Tetragonal Li2AlInSe4 from first principles

This crystal was built from CuInSe2 (I-42d) by replacing Cu by Li, then replacing 50% of the In by Al in an ordered pattern.

How was it computed?
PBEsol: plane-wave DFT (GPAW), gave the structure
HSE06: hybrid DFT (VASP), at the PBEsol geometry
PET-OMAD-S: machine-learned potential, relaxed for itself
r2SCAN: meta-GGA DFT (VASP), relaxed for itself

Computing times, on virtual CPUs of a shared server
Method | k-points | One run
PBEsol (GPAW) | 6×6×6 | 1.9 min on 2 CPUs
r2SCAN (VASP) | 6×6×6 | not given
HSE06 (VASP) | 4×4×4 | not given
PET-OMAD-S | n/a | under 1 s on 1 CPU
One run is the wall time to compute the 8-atom cell from scratch, at fixed geometry with those k-points, plus any analysis of its bands, orbitals and charges, which differs between methods.

Where are the atoms?
The crystal is tetragonal (I-4). Its primitive cell in POSCAR format:
Li2AlInSe4
1.0
-2.9603 2.9603 5.5868
2.9603 -2.9603 5.5868
2.9603 2.9603 -5.5868
Li Se Al In
2 4 1 1
Direct
0 0 0
0.75 0.25 0.5
0.3836 0.3751 0.5221
0.853 0.8615 0.4779
0.6249 0.147 0.0085
0.1385 0.6164 0.9915
0.5 0.5 0
0.25 0.75 0.5

Li has 4 Se at 2.53 to 2.55 Å; Al has 4 Se at 2.40 Å; In has 4 Se at 2.59 Å.

What does the calculation predict?
Property | PBEsol | HSE06 | PET-OMAD-S | r2SCAN
Band gap (eV) | 2.16 | 3.23 | n/a | 2.74
Formation energy (eV/atom) | −0.946 | n/a | −0.947 | −1.160
Volume per atom (Å³) | 24.48 | n/a | 24.32 | 24.73
Bulk modulus (GPa) | 37 | n/a | 36 | n/a
Harmonic-mean electron mass (m_e) | 0.249 | n/a | n/a | 0.297
Harmonic-mean hole mass (m_e) | 0.52 | n/a | n/a | 0.58
Shear modulus (GPa) | 15 | n/a | 15 | n/a

In PBEsol the gap is direct; the valence edge is mainly Se p; the conduction edge is mainly Se p, Se s and In s.

What is known of its stability?
At 0 K, PBEsol finds no imaginary vibration at the zone centre.